Relaxed structures: Ni8GeSi7

Biaxial strain was applied to Ni8GeSi7 in the (100) plane. Positive strain is tensile. Indices refer to the conventional cell of the ordered crystal (Pm). The atoms and the rest of the lattice relaxed, so that the only stress is the imposed one.

Ni8GeSi7 (Pm), relaxed in r2SCAN (VASP):
{"group": "Pm", "cell": {"a": 5.174, "b": 3.328, "c": 11.216, "beta": 90.04}, "sites": [["Ge", "1a", 0.683, 0, 0.0419], ["Ni", "1a", 0.0062, 0, 0.4065], ["Ni", "1a", 0.0122, 0, 0.9016], ["Ni", "1a", 0.5055, 0, 0.841], ["Ni", "1a", 0.5071, 0, 0.3462], ["Ni", "1b", 0.0026, 0.5, 0.0972], ["Ni", "1b", 0.4867, 0.5, 0.1602], ["Ni", "1b", 0.4919, 0.5, 0.6545], ["Ni", "1b", 0.9917, 0.5, 0.5934], ["Si", "1a", 0.179, 0, 0.7068], ["Si", "1a", 0.1801, 0, 0.2123], ["Si", "1a", 0.6785, 0, 0.5411], ["Si", "1b", 0.3166, 0.5, 0.9566], ["Si", "1b", 0.3198, 0.5, 0.4595], ["Si", "1b", 0.8193, 0.5, 0.2923], ["Si", "1b", 0.8199, 0.5, 0.7886]]}

Ni8GeSi7 (Pm), relaxed in PBEsol (VASP):
{"group": "Pm", "cell": {"a": 5.171, "b": 3.333, "c": 11.125, "beta": 90.05}, "sites": [["Ge", "1a", 0.6827, 0, 0.0433], ["Ni", "1a", 0.0077, 0, 0.4073], ["Ni", "1a", 0.0136, 0, 0.9026], ["Ni", "1a", 0.5071, 0, 0.8402], ["Ni", "1a", 0.5087, 0, 0.3454], ["Ni", "1b", 0.0014, 0.5, 0.0961], ["Ni", "1b", 0.4851, 0.5, 0.161], ["Ni", "1b", 0.4902, 0.5, 0.6555], ["Ni", "1b", 0.99, 0.5, 0.5926], ["Si", "1a", 0.179, 0, 0.7055], ["Si", "1a", 0.18, 0, 0.211], ["Si", "1a", 0.6786, 0, 0.5425], ["Si", "1b", 0.3171, 0.5, 0.9552], ["Si", "1b", 0.3196, 0.5, 0.4581], ["Si", "1b", 0.8193, 0.5, 0.2936], ["Si", "1b", 0.8198, 0.5, 0.7901]]}

Ni8GeSi7 (Pm), -3% biaxial strain in the (100) plane, relaxed in r2SCAN (VASP):
{"group": "Pm", "cell": {"a": 5.328, "b": 3.228, "c": 10.88, "beta": 90.11}, "sites": [["Ge", "1a", 0.6834, 0, 0.0416], ["Ni", "1a", 0.0058, 0, 0.408], ["Ni", "1a", 0.0138, 0, 0.9041], ["Ni", "1a", 0.5058, 0, 0.8397], ["Ni", "1a", 0.507, 0, 0.3444], ["Ni", "1b", 0.0037, 0.5, 0.0947], ["Ni", "1b", 0.4835, 0.5, 0.1614], ["Ni", "1b", 0.4917, 0.5, 0.6564], ["Ni", "1b", 0.9912, 0.5, 0.5918], ["Si", "1a", 0.1784, 0, 0.2132], ["Si", "1a", 0.1784, 0, 0.7078], ["Si", "1a", 0.6777, 0, 0.5402], ["Si", "1b", 0.3194, 0.5, 0.9576], ["Si", "1b", 0.3199, 0.5, 0.4602], ["Si", "1b", 0.819, 0.5, 0.2907], ["Si", "1b", 0.8212, 0.5, 0.7882]]}

Ni8GeSi7 (Pm), -3% biaxial strain in the (100) plane, relaxed in PBEsol (VASP):
{"group": "Pm", "cell": {"a": 5.333, "b": 3.233, "c": 10.791, "beta": 90.14}, "sites": [["Ge", "1a", 0.6837, 0, 0.0429], ["Ni", "1a", 0.0073, 0, 0.4087], ["Ni", "1a", 0.0154, 0, 0.9049], ["Ni", "1a", 0.5078, 0, 0.839], ["Ni", "1a", 0.5089, 0, 0.3438], ["Ni", "1b", 0.0024, 0.5, 0.0939], ["Ni", "1b", 0.4816, 0.5, 0.162], ["Ni", "1b", 0.4898, 0.5, 0.6571], ["Ni", "1b", 0.9894, 0.5, 0.5911], ["Si", "1a", 0.1786, 0, 0.2121], ["Si", "1a", 0.1789, 0, 0.7066], ["Si", "1a", 0.6781, 0, 0.5416], ["Si", "1b", 0.3192, 0.5, 0.459], ["Si", "1b", 0.3196, 0.5, 0.9564], ["Si", "1b", 0.8185, 0.5, 0.2917], ["Si", "1b", 0.8208, 0.5, 0.7894]]}

Ni8GeSi7 (Pm), -1.5% biaxial strain in the (100) plane, relaxed in r2SCAN (VASP):
{"group": "Pm", "cell": {"a": 5.244, "b": 3.278, "c": 11.048, "beta": 90.08}, "sites": [["Ge", "1a", 0.6828, 0, 0.0417], ["Ni", "1a", 0.0062, 0, 0.4073], ["Ni", "1a", 0.013, 0, 0.9029], ["Ni", "1a", 0.5057, 0, 0.8403], ["Ni", "1a", 0.5072, 0, 0.3453], ["Ni", "1b", 0.0029, 0.5, 0.0959], ["Ni", "1b", 0.4852, 0.5, 0.1609], ["Ni", "1b", 0.4915, 0.5, 0.6556], ["Ni", "1b", 0.9914, 0.5, 0.5925], ["Si", "1a", 0.1785, 0, 0.7072], ["Si", "1a", 0.1792, 0, 0.2127], ["Si", "1a", 0.678, 0, 0.5407], ["Si", "1b", 0.3183, 0.5, 0.9572], ["Si", "1b", 0.3201, 0.5, 0.4599], ["Si", "1b", 0.8194, 0.5, 0.2916], ["Si", "1b", 0.8206, 0.5, 0.7884]]}

Ni8GeSi7 (Pm), -1.5% biaxial strain in the (100) plane, relaxed in PBEsol (VASP):
{"group": "Pm", "cell": {"a": 5.245, "b": 3.283, "c": 10.958, "beta": 90.1}, "sites": [["Ge", "1a", 0.6829, 0, 0.0431], ["Ni", "1a", 0.0076, 0, 0.4081], ["Ni", "1a", 0.0145, 0, 0.9039], ["Ni", "1a", 0.5075, 0, 0.8395], ["Ni", "1a", 0.5088, 0, 0.3445], ["Ni", "1b", 0.0017, 0.5, 0.0949], ["Ni", "1b", 0.4833, 0.5, 0.1616], ["Ni", "1b", 0.4899, 0.5, 0.6563], ["Ni", "1b", 0.9897, 0.5, 0.5918], ["Si", "1a", 0.1787, 0, 0.7061], ["Si", "1a", 0.1792, 0, 0.2115], ["Si", "1a", 0.6782, 0, 0.542], ["Si", "1b", 0.3186, 0.5, 0.9558], ["Si", "1b", 0.3196, 0.5, 0.4585], ["Si", "1b", 0.8191, 0.5, 0.2927], ["Si", "1b", 0.8205, 0.5, 0.7898]]}

Ni8GeSi7 (Pm), +1.5% biaxial strain in the (100) plane, relaxed in r2SCAN (VASP):
{"group": "Pm", "cell": {"a": 5.094, "b": 3.378, "c": 11.385, "beta": 90.01}, "sites": [["Ge", "1a", 0.6834, 0, 0.9579], ["Ni", "1a", 0.0066, 0, 0.5945], ["Ni", "1a", 0.0112, 0, 0.1004], ["Ni", "1a", 0.5053, 0, 0.1579], ["Ni", "1a", 0.5075, 0, 0.6525], ["Ni", "1b", 0.002, 0.5, 0.9008], ["Ni", "1b", 0.4883, 0.5, 0.8407], ["Ni", "1b", 0.4918, 0.5, 0.3468], ["Ni", "1b", 0.9918, 0.5, 0.4055], ["Si", "1a", 0.1799, 0, 0.2938], ["Si", "1a", 0.1815, 0, 0.7879], ["Si", "1a", 0.6793, 0, 0.4585], ["Si", "1b", 0.3141, 0.5, 0.044], ["Si", "1b", 0.3194, 0.5, 0.5409], ["Si", "1b", 0.8187, 0.5, 0.2112], ["Si", "1b", 0.8191, 0.5, 0.7068]]}

Ni8GeSi7 (Pm), +1.5% biaxial strain in the (100) plane, relaxed in PBEsol (VASP):
{"group": "Pm", "cell": {"a": 5.086, "b": 3.383, "c": 11.291, "beta": 90.0}, "sites": [["Ge", "1a", 0.6827, 0, 0.9564], ["Ni", "1a", 0.0081, 0, 0.5935], ["Ni", "1a", 0.0125, 0, 0.0991], ["Ni", "1a", 0.5069, 0, 0.1589], ["Ni", "1a", 0.509, 0, 0.6534], ["Ni", "1b", 0.0009, 0.5, 0.9022], ["Ni", "1b", 0.4868, 0.5, 0.8398], ["Ni", "1b", 0.4903, 0.5, 0.3458], ["Ni", "1b", 0.9903, 0.5, 0.4064], ["Si", "1a", 0.1796, 0, 0.2951], ["Si", "1a", 0.1812, 0, 0.7894], ["Si", "1a", 0.6792, 0, 0.457], ["Si", "1b", 0.3149, 0.5, 0.0455], ["Si", "1b", 0.3194, 0.5, 0.5424], ["Si", "1b", 0.8188, 0.5, 0.2096], ["Si", "1b", 0.8194, 0.5, 0.7055]]}

Ni8GeSi7 (Pm), +3% biaxial strain in the (100) plane, relaxed in r2SCAN (VASP):
{"group": "Pm", "cell": {"a": 5.013, "b": 3.428, "c": 11.553, "beta": 90.07}, "sites": [["Ge", "1a", 0.6847, 0, 0.9578], ["Ni", "1a", 0.0073, 0, 0.5957], ["Ni", "1a", 0.0103, 0, 0.1027], ["Ni", "1a", 0.5051, 0, 0.1565], ["Ni", "1a", 0.508, 0, 0.6508], ["Ni", "1b", 0.0013, 0.5, 0.8984], ["Ni", "1b", 0.4898, 0.5, 0.8421], ["Ni", "1b", 0.4917, 0.5, 0.3485], ["Ni", "1b", 0.992, 0.5, 0.404], ["Si", "1a", 0.1811, 0, 0.2943], ["Si", "1a", 0.1836, 0, 0.788], ["Si", "1a", 0.6809, 0, 0.4581], ["Si", "1b", 0.3108, 0.5, 0.0444], ["Si", "1b", 0.3184, 0.5, 0.5414], ["Si", "1b", 0.8167, 0.5, 0.211], ["Si", "1b", 0.8185, 0.5, 0.7062]]}

Ni8GeSi7 (Pm), +3% biaxial strain in the (100) plane, relaxed in PBEsol (VASP):
{"group": "Pm", "cell": {"a": 5.001, "b": 3.433, "c": 11.458, "beta": 90.07}, "sites": [["Ge", "1a", 0.6834, 0, 0.9562], ["Ni", "1a", 0.0087, 0, 0.5947], ["Ni", "1a", 0.0114, 0, 0.1012], ["Ni", "1a", 0.5066, 0, 0.1576], ["Ni", "1a", 0.5094, 0, 0.652], ["Ni", "1b", 0.0002, 0.5, 0.9001], ["Ni", "1b", 0.4885, 0.5, 0.8409], ["Ni", "1b", 0.4903, 0.5, 0.3473], ["Ni", "1b", 0.9906, 0.5, 0.405], ["Si", "1a", 0.1807, 0, 0.2957], ["Si", "1a", 0.1831, 0, 0.7896], ["Si", "1a", 0.6806, 0, 0.4566], ["Si", "1b", 0.3118, 0.5, 0.046], ["Si", "1b", 0.3188, 0.5, 0.543], ["Si", "1b", 0.8171, 0.5, 0.2094], ["Si", "1b", 0.819, 0.5, 0.7048]]}

Ni8GeSi7 (Pm), +3% biaxial strain in the (100) plane, other dimensions held, relaxed in r2SCAN (VASP):
{"group": "Pm", "cell": {"a": 5.174, "b": 3.428, "c": 11.553, "beta": 90.04}, "sites": [["Ge", "1a", 0.6858, 0, 0.0417], ["Ni", "1a", 0.0048, 0, 0.4044], ["Ni", "1a", 0.0094, 0, 0.8981], ["Ni", "1a", 0.5031, 0, 0.8432], ["Ni", "1a", 0.5057, 0, 0.3488], ["Ni", "1b", 0.0042, 0.5, 0.1008], ["Ni", "1b", 0.4899, 0.5, 0.1584], ["Ni", "1b", 0.4937, 0.5, 0.6519], ["Ni", "1b", 0.9938, 0.5, 0.5956], ["Si", "1a", 0.182, 0, 0.7066], ["Si", "1a", 0.184, 0, 0.2126], ["Si", "1a", 0.6815, 0, 0.541], ["Si", "1b", 0.3113, 0.5, 0.9564], ["Si", "1b", 0.3173, 0.5, 0.4596], ["Si", "1b", 0.8164, 0.5, 0.7882], ["Si", "1b", 0.8171, 0.5, 0.2928]]}

Ni8GeSi7 (Pm), +3% biaxial strain in the (100) plane, other dimensions held, relaxed in PBEsol (VASP):
{"group": "Pm", "cell": {"a": 5.171, "b": 3.433, "c": 11.458, "beta": 90.05}, "sites": [["Ge", "1a", 0.6856, 0, 0.0433], ["Ni", "1a", 0.0063, 0, 0.4054], ["Ni", "1a", 0.0109, 0, 0.8995], ["Ni", "1a", 0.5048, 0, 0.8421], ["Ni", "1a", 0.5072, 0, 0.3477], ["Ni", "1b", 0.0031, 0.5, 0.0992], ["Ni", "1b", 0.4883, 0.5, 0.1594], ["Ni", "1b", 0.492, 0.5, 0.6531], ["Ni", "1b", 0.9921, 0.5, 0.5947], ["Si", "1a", 0.1819, 0, 0.7052], ["Si", "1a", 0.1839, 0, 0.2111], ["Si", "1a", 0.6816, 0, 0.5426], ["Si", "1b", 0.3121, 0.5, 0.9548], ["Si", "1b", 0.317, 0.5, 0.458], ["Si", "1b", 0.8163, 0.5, 0.7898], ["Si", "1b", 0.817, 0.5, 0.2942]]}
